Trigonal MgCdSnGeO6 from first principles

MgCdSnGeO6 was built from MgCdSn2O6 (R3; itself made from MgSnO3 by substitution) by replacing 50% of the Sn by Ge in an ordered pattern.

PBEsol: plane-wave DFT (Quantum ESPRESSO), gave the structure
r2SCAN0: hybrid DFT (VASP), at the PBEsol geometry
SevenNet-0+D3(BJ): machine-learned potential, relaxed for itself

Computing times, on virtual CPUs of a shared server
Method | k-points | One run
PBEsol (Quantum ESPRESSO) | 6×6×6 | 2 min on 4 CPUs
r2SCAN+rVV10 (VASP) | 6×6×6 | not given
r2SCAN0 (VASP) | 3×3×3 | not given
SevenNet-0+D3(BJ) | n/a | under 1 s on 1 CPU
One run is the wall time to compute the 10-atom cell from scratch, at fixed geometry with those k-points, plus any analysis of its bands, orbitals and charges, which differs between methods.

In PBEsol, the valence edge lies off the points of symmetry and was only roughly located, which at times puts the hole mass 10% or more off.

Property | Method and value
Band gap (eV) | PBEsol gives 2.00, r2SCAN0 gives 4.87
Formation energy (eV/atom) | PBEsol gives −1.838, SevenNet-0+D3(BJ) gives −1.881
Volume per atom (Å³) | PBEsol gives 11.37, SevenNet-0+D3(BJ) gives 11.53
Bulk modulus (GPa) | SevenNet-0+D3(BJ) gives 154
Harmonic-mean electron mass (m_e) | PBEsol gives 0.237
Harmonic-mean hole mass (m_e) | PBEsol gives 2.34

In PBEsol the gap is indirect; the valence edge is mainly O p.

At 0 K, SevenNet-0+D3(BJ) finds no imaginary vibration in a supercell of 80 atoms. Its PBEsol energy of mixing from MgCdSn2O6 and MgCdGe2O6 in the R3 structure is +12 meV/atom.

The crystal is trigonal (R3). Its primitive cell in POSCAR format:
MgCdSnGeO6
1.0
-2.624 -1.5149 -4.7667
0 3.0299 -4.7667
2.624 -1.5149 -4.7667
O Mg Cd Ge Sn
6 1 1 1 1
Direct
0.217 0.5807 0.9281
0.9281 0.217 0.5807
0.4588 0.0135 0.7893
0.5807 0.9281 0.217
0.0135 0.7893 0.4588
0.7893 0.4588 0.0135
0.641 0.641 0.641
0.3706 0.3706 0.3706
0.8455 0.8455 0.8455
0.1555 0.1555 0.1555